Relaxed structures: VMoPd

In VMoPd, a fraction x of the V atoms was replaced by Ti. Every composition used one cell of 12 atoms with 4 of these sites, and the atoms and the lattice relaxed.

VMoPd (P4/nmm), relaxed in PBEsol (our DFT code):
{"group": "P4/nmm", "origin": 2, "cell": {"a": 3.101, "c": 8.934}, "sites": [["Mo", "2c", 0.25, 0.25, 0.4145], ["Pd", "2c", 0.25, 0.25, 0.0944], ["V", "2c", 0.25, 0.25, 0.757]]}

VMoPd (P4/nmm), relaxed in r2SCAN-L (VASP):
{"group": "P4/nmm", "origin": 2, "cell": {"a": 3.127, "c": 9.092}, "sites": [["Mo", "2c", 0.25, 0.25, 0.5855], ["Pd", "2c", 0.25, 0.25, 0.9047], ["V", "2c", 0.25, 0.25, 0.2448]]}

VMoPd (P4/nmm), relaxed in r2SCAN+SOC (our DFT code):
{"group": "P4/nmm", "origin": 2, "cell": {"a": 3.115, "c": 9.033}, "sites": [["Mo", "2c", 0.25, 0.25, 0.5855], ["Pd", "2c", 0.25, 0.25, 0.9048], ["V", "2c", 0.25, 0.25, 0.2436]]}

VMoPd (P4/nmm), relaxed in HSE06 (our DFT code):
{"group": "P4/nmm", "origin": 2, "cell": {"a": 3.093, "c": 9.065}, "sites": [["Mo", "2c", 0.25, 0.25, 0.4144], ["Pd", "2c", 0.25, 0.25, 0.097], ["V", "2c", 0.25, 0.25, 0.7541]]}

TiV3Mo4Pd4 (I4mm), relaxed in PBEsol (our DFT code):
{"group": "I4mm", "cell": {"a": 4.392, "c": 18.068}, "sites": [["Mo", "2a", 0, 0, 0.0433], ["Mo", "2a", 0, 0, 0.5437], ["Mo", "4b", 0, 0.5, 0.4593], ["Pd", "2a", 0, 0, 0.2018], ["Pd", "2a", 0, 0, 0.701], ["Pd", "4b", 0, 0.5, 0.2963], ["Ti", "2a", 0, 0, 0.8684], ["V", "2a", 0, 0, 0.3742], ["V", "4b", 0, 0.5, 0.1282]]}

TiV3Mo4Pd4 (I4mm), relaxed in r2SCAN-L (VASP):
{"group": "I4mm", "cell": {"a": 4.43, "c": 18.379}, "sites": [["Mo", "2a", 0, 0, 0.0431], ["Mo", "2a", 0, 0, 0.5437], ["Mo", "4b", 0, 0.5, 0.4595], ["Pd", "2a", 0, 0, 0.2011], ["Pd", "2a", 0, 0, 0.7006], ["Pd", "4b", 0, 0.5, 0.2967], ["Ti", "2a", 0, 0, 0.869], ["V", "2a", 0, 0, 0.3753], ["V", "4b", 0, 0.5, 0.1274]]}

TiV3Mo4Pd4 (I4mm), relaxed in r2SCAN+SOC (our DFT code):
{"group": "I4mm", "cell": {"a": 4.412, "c": 18.273}, "sites": [["Mo", "2a", 0, 0, 0.0431], ["Mo", "2a", 0, 0, 0.5438], ["Mo", "4b", 0, 0.5, 0.4595], ["Pd", "2a", 0, 0, 0.2012], ["Pd", "2a", 0, 0, 0.7006], ["Pd", "4b", 0, 0.5, 0.2966], ["Ti", "2a", 0, 0, 0.8683], ["V", "2a", 0, 0, 0.3748], ["V", "4b", 0, 0.5, 0.128]]}

TiV3Mo4Pd4 (I4mm), relaxed in HSE06 (our DFT code):
{"group": "I4mm", "cell": {"a": 4.381, "c": 18.357}, "sites": [["Mo", "2a", 0, 0, 0.0427], ["Mo", "2a", 0, 0, 0.544], ["Mo", "4b", 0, 0.5, 0.4598], ["Pd", "2a", 0, 0, 0.1998], ["Pd", "2a", 0, 0, 0.7], ["Pd", "4b", 0, 0.5, 0.2974], ["Ti", "2a", 0, 0, 0.8686], ["V", "2a", 0, 0, 0.3762], ["V", "4b", 0, 0.5, 0.1271]]}

TiVMo2Pd2 (Imma), relaxed in PBEsol (our DFT code):
{"group": "Imma", "cell": {"a": 4.403, "b": 4.405, "c": 18.203}, "sites": [["Mo", "4e", 0, 0.25, 0.2914], ["Mo", "4e", 0, 0.25, 0.7916], ["Pd", "4e", 0, 0.25, 0.4529], ["Pd", "4e", 0, 0.25, 0.9519], ["Ti", "4e", 0, 0.25, 0.1185], ["V", "4e", 0, 0.25, 0.6245]]}

TiVMo2Pd2 (Imma), relaxed in r2SCAN-L (VASP):
{"group": "Imma", "cell": {"a": 4.443, "b": 4.445, "c": 18.513}, "sites": [["Mo", "4e", 0, 0.25, 0.2084], ["Mo", "4e", 0, 0.25, 0.7089], ["Pd", "4e", 0, 0.25, 0.0484], ["Pd", "4e", 0, 0.25, 0.5477], ["Ti", "4e", 0, 0.25, 0.8808], ["V", "4e", 0, 0.25, 0.3745]]}

TiVMo2Pd2 (Imma), relaxed in r2SCAN+SOC (our DFT code):
{"group": "Imma", "cell": {"a": 4.426, "b": 4.428, "c": 18.405}, "sites": [["Mo", "4e", 0, 0.25, 0.209], ["Mo", "4e", 0, 0.25, 0.7086], ["Pd", "4e", 0, 0.25, 0.0476], ["Pd", "4e", 0, 0.25, 0.5484], ["Ti", "4e", 0, 0.25, 0.3816], ["V", "4e", 0, 0.25, 0.8751]]}

TiVMo2Pd2 (Imma), relaxed in HSE06 (our DFT code):
{"group": "Imma", "cell": {"a": 4.395, "b": 4.396, "c": 18.509}, "sites": [["Mo", "4e", 0, 0.25, 0.4595], ["Mo", "4e", 0, 0.25, 0.9587], ["Pd", "4e", 0, 0.25, 0.2989], ["Pd", "4e", 0, 0.25, 0.799], ["Ti", "4e", 0, 0.25, 0.6311], ["V", "4e", 0, 0.25, 0.1234]]}

Ti3VMo4Pd4 (I4mm), relaxed in PBEsol (our DFT code):
{"group": "I4mm", "cell": {"a": 4.434, "c": 18.215}, "sites": [["Mo", "2a", 0, 0, 0.461], ["Mo", "2a", 0, 0, 0.9613], ["Mo", "4b", 0, 0.5, 0.0419], ["Pd", "2a", 0, 0, 0.2954], ["Pd", "2a", 0, 0, 0.7968], ["Pd", "4b", 0, 0.5, 0.2016], ["Ti", "2a", 0, 0, 0.6319], ["Ti", "4b", 0, 0.5, 0.3698], ["V", "2a", 0, 0, 0.1269]]}

Ti3VMo4Pd4 (I4mm), relaxed in r2SCAN-L (VASP):
{"group": "I4mm", "cell": {"a": 4.473, "c": 18.526}, "sites": [["Mo", "2a", 0, 0, 0.4613], ["Mo", "2a", 0, 0, 0.9614], ["Mo", "4b", 0, 0.5, 0.0418], ["Pd", "2a", 0, 0, 0.296], ["Pd", "2a", 0, 0, 0.7972], ["Pd", "4b", 0, 0.5, 0.2011], ["Ti", "2a", 0, 0, 0.6311], ["Ti", "4b", 0, 0.5, 0.3707], ["V", "2a", 0, 0, 0.1258]]}

Ti3VMo4Pd4 (I4mm), relaxed in r2SCAN+SOC (our DFT code):
{"group": "I4mm", "cell": {"a": 4.457, "c": 18.424}, "sites": [["Mo", "2a", 0, 0, 0.4615], ["Mo", "2a", 0, 0, 0.9616], ["Mo", "4b", 0, 0.5, 0.0417], ["Pd", "2a", 0, 0, 0.2959], ["Pd", "2a", 0, 0, 0.7972], ["Pd", "4b", 0, 0.5, 0.2011], ["Ti", "2a", 0, 0, 0.6318], ["Ti", "4b", 0, 0.5, 0.3701], ["V", "2a", 0, 0, 0.1265]]}

Ti3VMo4Pd4 (I4mm), relaxed in HSE06 (our DFT code):
{"group": "I4mm", "cell": {"a": 4.429, "c": 18.514}, "sites": [["Mo", "2a", 0, 0, 0.4621], ["Mo", "2a", 0, 0, 0.9621], ["Mo", "4b", 0, 0.5, 0.0413], ["Pd", "2a", 0, 0, 0.297], ["Pd", "2a", 0, 0, 0.798], ["Pd", "4b", 0, 0.5, 0.2], ["Ti", "2a", 0, 0, 0.6312], ["Ti", "4b", 0, 0.5, 0.3709], ["V", "2a", 0, 0, 0.1252]]}

TiMoPd (P4/nmm), relaxed in PBEsol (our DFT code):
{"group": "P4/nmm", "origin": 2, "cell": {"a": 3.148, "c": 9.149}, "sites": [["Mo", "2c", 0.25, 0.25, 0.4208], ["Pd", "2c", 0.25, 0.25, 0.0943], ["Ti", "2c", 0.25, 0.25, 0.7598]]}

TiMoPd (P4/nmm), relaxed in r2SCAN-L (VASP):
{"group": "P4/nmm", "origin": 2, "cell": {"a": 3.178, "c": 9.305}, "sites": [["Mo", "2c", 0.25, 0.25, 0.5788], ["Pd", "2c", 0.25, 0.25, 0.9048], ["Ti", "2c", 0.25, 0.25, 0.242]]}

TiMoPd (P4/nmm), relaxed in r2SCAN+SOC (our DFT code):
{"group": "P4/nmm", "origin": 2, "cell": {"a": 3.166, "c": 9.254}, "sites": [["Mo", "2c", 0.25, 0.25, 0.4215], ["Pd", "2c", 0.25, 0.25, 0.0952], ["Ti", "2c", 0.25, 0.25, 0.7591]]}

TiMoPd (P4/nmm), relaxed in HSE06 (our DFT code):
{"group": "P4/nmm", "origin": 2, "cell": {"a": 3.147, "c": 9.303}, "sites": [["Mo", "2c", 0.25, 0.25, 0.4226], ["Pd", "2c", 0.25, 0.25, 0.0974], ["Ti", "2c", 0.25, 0.25, 0.7569]]}
